Tetragonal Pb2OSe from first principles

Pb2OSe was built from Pb2OS (P-4m2; itself made from SnO by substitution) by replacing S by Se.

How was it computed?
The geometry is from rVV10 (our DFT code, 420 eV cutoff) under symmetry constraints. Single-point runs followed with the hybrid r2SCANh (our DFT code) and LAK (VASP).

Computing times, on virtual CPUs of a shared Intel Xeon (Granite Rapids) server
Method | k-points | One run
rVV10 (our DFT code) | 6×6×7 | 38 s on 1 CPU
LAK (VASP) | 6×6×7 | not given
r2SCANh (our DFT code) | 4×4×4 | 2 min on 1 CPU
One run is the wall time to compute the 4-atom cell from scratch, at fixed geometry with those k-points, plus any analysis of its bands, orbitals and charges, which differs between methods.

A machine-learned potential finds that this structure, once disturbed, distorts and gains at least 365 meV per atom. Spin-orbit coupling is left out of the properties listed below, though the crystal holds Pb. The geometry comes from the rVV10 functional, which tends to make lattice constants too large, by up to about 3%.

What does the calculation predict?
Band gap (eV): rVV10 gives 0.00, r2SCANh gives 0.74, LAK gives 0.40
Formation energy (eV/atom): rVV10 gives −0.441
Volume per atom (Å³): rVV10 gives 24.95
Harmonic-mean electron mass (m_e): LAK gives 0.126
Highest TO phonon at Γ (cm⁻¹): rVV10 gives 157

It has no band gap in rVV10. Local-orbital LDA in the program SIESTA disagrees on the volume per atom, giving 22.36 Å³.

What is known of its stability?
At 0 K, rVV10 finds it unstable, with imaginary vibration at the zone centre (down to 153i cm⁻¹).

Where are the atoms?
Tetragonal, P-4m2 (No. 115), with a = 4.901 Å, c = 4.154 Å
O 1b (1/2, 1/2, 0)
Se 1a (0, 0, 0)
Pb 2g (0, 1/2, 0.315)

Pb has 2 O at 2.78 and 2 Se at 2.78 Å.